Monoclinic PtIn5 from first principles

The starting structure is a calculated one from the Alexandria database (agm002281906).

How was it computed?
Our DFT code relaxed the cell in r2SCAN, with our DFT code's soft PAW datasets, plane waves to 500 eV, Gaussian smearing of 0.1 eV. A copy was also relaxed with PBEsol (our DFT code) and the machine-learned potential PET-OMat-S.

Computing times, on virtual CPUs of a shared AMD EPYC server
Method | k-points | One run
r2SCAN (our DFT code) | 8×4×4 | 2.5 min on 2 CPUs
r2SCAN (VASP) | 8×4×4 | not given
PBEsol (our DFT code) | 8×4×4 | 2 min on 1 CPU
r2SCAN+SOC (our DFT code) | 8×4×4 | 84 s on 4 CPUs
HSE06 (our DFT code) | 8×4×4 | 83 s on 8 CPUs
HISS (our DFT code) | 8×4×4 | 3 min on 8 CPUs
PET-OMat-S | n/a | under 1 s on 1 CPU
One run is the wall time to compute the 12-atom cell from scratch, at fixed geometry with those k-points, plus any analysis of its bands, orbitals and charges, which differs between methods.

The density of states is a broadened average over interpolated bands, and can be 20% or more from the value at the Fermi level itself.

Where are the atoms?
The crystal is monoclinic (P21/m). Its primitive cell in POSCAR format:
PtIn5
1.0
4.2212 0 0.2545
0 8.4238 0
-1.1831 0 7.8652
In Pt
10 2
Direct
0 0.5 0
0 0 0
0.4036 0.75 0.8673
0.5964 0.25 0.1327
0.7182 0.75 0.2595
0.2818 0.25 0.7405
0.2126 0.0544 0.3678
0.7874 0.9456 0.6322
0.7874 0.5544 0.6322
0.2126 0.4456 0.3678
0.2684 0.75 0.5047
0.7316 0.25 0.4953

What does the calculation predict?
Property | Method and value
Formation energy (eV/atom) | r2SCAN gives −0.253, PBEsol gives −0.192, PET-OMat-S gives −0.192
Volume per atom (Å³) | r2SCAN gives 23.52, PBEsol gives 23.01, PET-OMat-S gives 24.61
Bulk modulus (GPa) | PBEsol gives 62, PET-OMat-S gives 44
Density of states within 0.4 eV of E_F (states/eV per atom) | r2SCAN gives 0.38, PBEsol gives 0.40
Shear modulus (GPa) | PBEsol gives 17, PET-OMat-S gives 11

It has no band gap in r2SCAN, and the states at the Fermi level are mainly In p and In s. It has none in HSE06 or HISS either.

What is known of its stability?
At 0 K, PBEsol finds no imaginary vibration at the zone centre.